Relaxed structures: Ga2PSb

Biaxial strain was applied to Ga2PSb in the (0001) plane. Positive strain is tensile. The atoms and the rest of the lattice relaxed, so that the only stress is the imposed one.

Ga2PSb (P3m1), -2% biaxial strain in the (0001) plane, relaxed in PBE (VASP):
{"group": "P3m1", "cell": {"a": 4.049, "c": 6.886}, "sites": [["Ga", "1a", 0, 0, 0.9856], ["Ga", "1c", "2/3", "1/3", 0.5326], ["P", "1a", 0, 0, 0.6391], ["Sb", "1c", "2/3", "1/3", 0.1427]]}

Ga2PSb (P3m1), -1% biaxial strain in the (0001) plane, relaxed in PBE (VASP):
{"group": "P3m1", "cell": {"a": 4.09, "c": 6.86}, "sites": [["Ga", "1a", 0, 0, 0.9869], ["Ga", "1c", "2/3", "1/3", 0.5331], ["P", "1a", 0, 0, 0.6385], ["Sb", "1c", "2/3", "1/3", 0.1414]]}

Ga2PSb (P3m1), +1% biaxial strain in the (0001) plane, relaxed in PBE (VASP):
{"group": "P3m1", "cell": {"a": 4.173, "c": 6.812}, "sites": [["Ga", "1a", 0, 0, 0.9894], ["Ga", "1c", "2/3", "1/3", 0.5341], ["P", "1a", 0, 0, 0.6376], ["Sb", "1c", "2/3", "1/3", 0.1389]]}

Ga2PSb (P3m1), +2% biaxial strain in the (0001) plane, relaxed in PBE (VASP):
{"group": "P3m1", "cell": {"a": 4.214, "c": 6.79}, "sites": [["Ga", "1b", "1/3", "2/3", 0.4655], ["Ga", "1c", "2/3", "1/3", 0.0095], ["P", "1c", "2/3", "1/3", 0.3628], ["Sb", "1b", "1/3", "2/3", 0.8622]]}

Ga2PSb (P3m1), +2% biaxial strain in the (0001) plane, other dimensions held, relaxed in PBE (VASP):
{"group": "P3m1", "cell": {"a": 4.214, "c": 6.836}, "sites": [["Ga", "1b", "1/3", "2/3", 0.4659], ["Ga", "1c", "2/3", "1/3", 0.0099], ["P", "1c", "2/3", "1/3", 0.3622], ["Sb", "1b", "1/3", "2/3", 0.862]]}
